Relaxed structures: TiCoNi2

In TiCoNi2, one Ni atom in 16 was replaced by Fe or Zn. All runs used one cell of 32 atoms, in which the atoms and the lattice relaxed.

Fe substituting for Ni in TiCoNi2 (P4/mmm), 1 in 16, spin-polarized, relaxed in PBEsol:
{"group": "Fmmm", "cell": {"a": 7.28, "b": 14.004, "c": 14.071}, "sites": [["Co", "16k", 0.25, 0.1254, 0.25], ["Co", "16o", 0.2499, 0.1241, 0], ["Fe", "4b", 0, 0, 0.5], ["Ni", "4a", 0, 0, 0], ["Ni", "8c", 0, 0.25, 0.25], ["Ni", "8h", 0, 0.2494, 0.5], ["Ni", "8i", 0, 0, 0.2501], ["Ni", "16m", 0, 0.1246, 0.3741], ["Ni", "16m", 0, 0.1253, 0.125], ["Ti", "16j", 0.25, 0.25, 0.1251], ["Ti", "16n", 0.2489, 0, 0.1255]]}

Fe substituting for Ni in TiCoNi2 (P4/mmm), 1 in 16, spin-polarized, relaxed in r2SCAN:
{"group": "Fmmm", "cell": {"a": 7.336, "b": 14.066, "c": 14.187}, "sites": [["Co", "16k", 0.25, 0.1254, 0.25], ["Co", "16o", 0.249, 0.1246, 0.5], ["Fe", "4a", 0, 0, 0], ["Ni", "4b", 0, 0, 0.5], ["Ni", "8c", 0, 0.25, 0.25], ["Ni", "8h", 0, 0.249, 0], ["Ni", "8i", 0, 0, 0.2494], ["Ni", "16m", 0, 0.1251, 0.1262], ["Ni", "16m", 0, 0.1256, 0.3748], ["Ti", "16j", 0.25, 0.25, 0.1256], ["Ti", "16n", 0.2477, 0, 0.3741]]}

Zn substituting for Ni in TiCoNi2 (P4/mmm), 1 in 16, spin-polarized, relaxed in PBEsol:
{"group": "Fmmm", "cell": {"a": 7.327, "b": 13.924, "c": 14.112}, "sites": [["Co", "16k", 0.25, 0.1257, 0.25], ["Co", "16o", 0.2472, 0.1245, 0], ["Ni", "4a", 0, 0, 0], ["Ni", "8c", 0, 0.25, 0.25], ["Ni", "8h", 0, 0.2486, 0.5], ["Ni", "8i", 0, 0, 0.2516], ["Ni", "16m", 0, 0.1245, 0.3743], ["Ni", "16m", 0, 0.1258, 0.1253], ["Ti", "16j", 0.25, 0.25, 0.1245], ["Ti", "16n", 0.2415, 0, 0.1287], ["Zn", "4b", 0, 0, 0.5]]}

Zn substituting for Ni in TiCoNi2 (P4/mmm), 1 in 16, spin-polarized, relaxed in r2SCAN (doubtful):
{"group": "Fmmm", "cell": {"a": 7.371, "b": 13.986, "c": 14.204}, "sites": [["Co", "16k", 0.25, 0.1258, 0.25], ["Co", "16o", 0.2476, 0.1245, 0], ["Ni", "4a", 0, 0, 0], ["Ni", "8c", 0, 0.25, 0.25], ["Ni", "8h", 0, 0.2487, 0.5], ["Ni", "8i", 0, 0, 0.2518], ["Ni", "16m", 0, 0.1247, 0.3742], ["Ni", "16m", 0, 0.1259, 0.1254], ["Ti", "16j", 0.25, 0.25, 0.1247], ["Ti", "16n", 0.2414, 0, 0.1287], ["Zn", "4b", 0, 0, 0.5]]}
